Relaxed structures: GeC

Biaxial strain was applied to GeC in the (001) plane. Positive strain is tensile. The atoms and the rest of the lattice relaxed, so that the only stress is the imposed one.

GeC (Fm-3m), relaxed in LDA (VASP):
{"group": "Fm-3m", "cell": {"a": 4.338}, "sites": [["C", "4b", 0, 0, 0.5], ["Ge", "4a", 0, 0, 0]]}

GeC (Fm-3m), relaxed in LAK (VASP):
{"group": "Fm-3m", "cell": {"a": 4.358}, "sites": [["C", "4b", 0, 0, 0.5], ["Ge", "4a", 0, 0, 0]]}

GeC (Fm-3m), -3% biaxial strain in the (001) plane, relaxed in r2SCAN (VASP):
{"group": "I4/mmm", "cell": {"a": 2.982, "c": 4.494}, "sites": [["C", "2b", 0, 0, 0.5], ["Ge", "2a", 0, 0, 0]]}

GeC (Fm-3m), -3% biaxial strain in the (001) plane, relaxed in PBEsol (GPAW):
{"group": "I4/mmm", "cell": {"a": 2.979, "c": 4.475}, "sites": [["C", "2b", 0, 0, 0.5], ["Ge", "2a", 0, 0, 0]]}

GeC (Fm-3m), -3% biaxial strain in the (001) plane, relaxed in LDA (VASP):
{"group": "I4/mmm", "cell": {"a": 2.976, "c": 4.475}, "sites": [["C", "2b", 0, 0, 0.5], ["Ge", "2a", 0, 0, 0]]}

GeC (Fm-3m), -3% biaxial strain in the (001) plane, relaxed in LAK (VASP):
{"group": "I4/mmm", "cell": {"a": 2.989, "c": 4.489}, "sites": [["C", "2b", 0, 0, 0.5], ["Ge", "2a", 0, 0, 0]]}

GeC (Fm-3m), -1.5% biaxial strain in the (001) plane, relaxed in r2SCAN (VASP):
{"group": "I4/mmm", "cell": {"a": 3.029, "c": 4.411}, "sites": [["C", "2b", 0, 0, 0.5], ["Ge", "2a", 0, 0, 0]]}

GeC (Fm-3m), -1.5% biaxial strain in the (001) plane, relaxed in PBEsol (GPAW):
{"group": "I4/mmm", "cell": {"a": 3.025, "c": 4.407}, "sites": [["C", "2b", 0, 0, 0.5], ["Ge", "2a", 0, 0, 0]]}

GeC (Fm-3m), -1.5% biaxial strain in the (001) plane, relaxed in LDA (VASP):
{"group": "I4/mmm", "cell": {"a": 3.022, "c": 4.403}, "sites": [["C", "2b", 0, 0, 0.5], ["Ge", "2a", 0, 0, 0]]}

GeC (Fm-3m), -1.5% biaxial strain in the (001) plane, relaxed in LAK (VASP):
{"group": "I4/mmm", "cell": {"a": 3.036, "c": 4.415}, "sites": [["C", "2b", 0, 0, 0.5], ["Ge", "2a", 0, 0, 0]]}

GeC (Fm-3m), +1.5% biaxial strain in the (001) plane, relaxed in r2SCAN (VASP):
{"group": "I4/mmm", "cell": {"a": 3.121, "c": 4.292}, "sites": [["C", "2b", 0, 0, 0.5], ["Ge", "2a", 0, 0, 0]]}

GeC (Fm-3m), +1.5% biaxial strain in the (001) plane, relaxed in PBEsol (GPAW):
{"group": "I4/mmm", "cell": {"a": 3.117, "c": 4.294}, "sites": [["C", "2b", 0, 0, 0.5], ["Ge", "2a", 0, 0, 0]]}

GeC (Fm-3m), +1.5% biaxial strain in the (001) plane, relaxed in LDA (VASP):
{"group": "I4/mmm", "cell": {"a": 3.114, "c": 4.287}, "sites": [["C", "2b", 0, 0, 0.5], ["Ge", "2a", 0, 0, 0]]}

GeC (Fm-3m), +1.5% biaxial strain in the (001) plane, relaxed in LAK (VASP):
{"group": "I4/mmm", "cell": {"a": 3.128, "c": 4.303}, "sites": [["C", "2b", 0, 0, 0.5], ["Ge", "2a", 0, 0, 0]]}

GeC (Fm-3m), +3% biaxial strain in the (001) plane, relaxed in r2SCAN (VASP):
{"group": "I4/mmm", "cell": {"a": 3.167, "c": 4.245}, "sites": [["C", "2b", 0, 0, 0.5], ["Ge", "2a", 0, 0, 0]]}

GeC (Fm-3m), +3% biaxial strain in the (001) plane, relaxed in PBEsol (GPAW):
{"group": "I4/mmm", "cell": {"a": 3.163, "c": 4.249}, "sites": [["C", "2b", 0, 0, 0.5], ["Ge", "2a", 0, 0, 0]]}

GeC (Fm-3m), +3% biaxial strain in the (001) plane, relaxed in LDA (VASP):
{"group": "I4/mmm", "cell": {"a": 3.16, "c": 4.241}, "sites": [["C", "2b", 0, 0, 0.5], ["Ge", "2a", 0, 0, 0]]}

GeC (Fm-3m), +3% biaxial strain in the (001) plane, relaxed in LAK (VASP):
{"group": "I4/mmm", "cell": {"a": 3.174, "c": 4.268}, "sites": [["C", "2b", 0, 0, 0.5], ["Ge", "2a", 0, 0, 0]]}

GeC (Fm-3m), +3% biaxial strain in the (001) plane, other dimensions held, relaxed in r2SCAN (VASP):
{"group": "I4/mmm", "cell": {"a": 3.167, "c": 4.348}, "sites": [["C", "2b", 0, 0, 0.5], ["Ge", "2a", 0, 0, 0]]}

GeC (Fm-3m), +3% biaxial strain in the (001) plane, other dimensions held, relaxed in PBEsol (GPAW):
{"group": "I4/mmm", "cell": {"a": 3.163, "c": 4.343}, "sites": [["C", "2b", 0, 0, 0.5], ["Ge", "2a", 0, 0, 0]]}

GeC (Fm-3m), +3% biaxial strain in the (001) plane, other dimensions held, relaxed in LDA (VASP):
{"group": "I4/mmm", "cell": {"a": 3.16, "c": 4.338}, "sites": [["C", "2b", 0, 0, 0.5], ["Ge", "2a", 0, 0, 0]]}

GeC (Fm-3m), +3% biaxial strain in the (001) plane, other dimensions held, relaxed in LAK (VASP):
{"group": "I4/mmm", "cell": {"a": 3.174, "c": 4.358}, "sites": [["C", "2b", 0, 0, 0.5], ["Ge", "2a", 0, 0, 0]]}
